Relaxed structures: Ba2LaTaO6

In Ba2LaTaO6, every Ba atom was replaced by Mg or Ca. Each began in the structure of Ba2LaTaO6, and the atoms and the lattice relaxed within its symmetry.

Mg2LaTaO6 (P21/c), unstable to distortion according to a learned potential, relaxed in PBEsol:
{"group": "P2_1/c", "cell": {"a": 5.436, "b": 5.644, "c": 9.662, "beta": 124.17}, "sites": [["La", "2a", 0, 0, 0], ["Mg", "4e", 0.2383, 0.5181, 0.2167], ["O", "4e", 0.1427, 0.6403, 0.9665], ["O", "4e", 0.2526, 0.211, 0.8834], ["O", "4e", 0.4186, 0.6425, 0.7849], ["Ta", "2d", 0.5, 0, 0.5]]}
